Hexagonal CrRh5 from first principles

The starting structure is a calculated one from the Alexandria database (agm003203676).

Our DFT code relaxed the cell in r2SCAN, with our DFT code's soft PAW datasets, plane waves to 500 eV, Gaussian smearing of 0.1 eV. That geometry also served for the hybrid HSE06 (our DFT code). A copy was also relaxed with PBEsol (our DFT code) and the machine-learned potential MACE-MPA-0.

Computing times, on virtual CPUs of a shared AMD EPYC server
Method | k-points | One run
r2SCAN (our DFT code) | 9×9×9 | 60 s on 1 CPU
r2SCAN (VASP) | 9×9×9 | not given
PBEsol (our DFT code) | 9×9×9 | 42 s on 1 CPU
r2SCAN+rVV10 (our DFT code) | 9×9×9 | 33 s on 1 CPU
HSE06 (our DFT code) | 9×9×9 | 72 s on 8 CPUs
HSE12s (our DFT code) | 9×9×9 | 1.9 min on 8 CPUs
MACE-MPA-0 | n/a | under 1 s on 1 CPU
One run is the wall time to compute the 6-atom cell from scratch, at fixed geometry with those k-points, plus any analysis of its bands, orbitals and charges, which differs between methods.

The properties listed below are for a state with no moment on Cr. HSE06 tends to make a metal's bands too wide and its moments too large, so a GGA is often nearer to measurement. The density of states is a broadened average over interpolated bands, and can be 20% or more from the value at the Fermi level itself.

The crystal is hexagonal (P-62m). Its primitive cell in extended XYZ format, in Å:
6
Lattice="4.6538 0 0 -2.3269 4.0303 0 0 0 4.262" pbc="T T T"
Cr 0 0 0
Rh 0 2.687 0
Rh 2.327 1.343 0
Rh 1.526 0 2.131
Rh 1.564 2.709 2.131
Rh -0.763 1.322 2.131

Property | r2SCAN | HSE06 | PBEsol | MACE-MPA-0
Formation energy (eV/atom) | −0.014 | n/a | −0.073 | −0.058
Volume per atom (Å³) | 13.32 | n/a | 13.13 | 13.74
Bulk modulus (GPa) | n/a | n/a | 297 | 259
Density of states at E_F (states/eV per atom) | 1.13 | 0.84 | 1.13 | n/a
Shear modulus (GPa) | n/a | n/a | 132 | 125
Debye temperature from elasticity (K) | n/a | n/a | 468 | 460
Highest phonon at Γ (cm⁻¹) | n/a | n/a | 262 | 239

It has no band gap in r2SCAN, and the states at the Fermi level are mainly Rh d. It has none in HSE06 or HSE12s either.

At 0 K, PBEsol finds no imaginary vibration at the zone centre.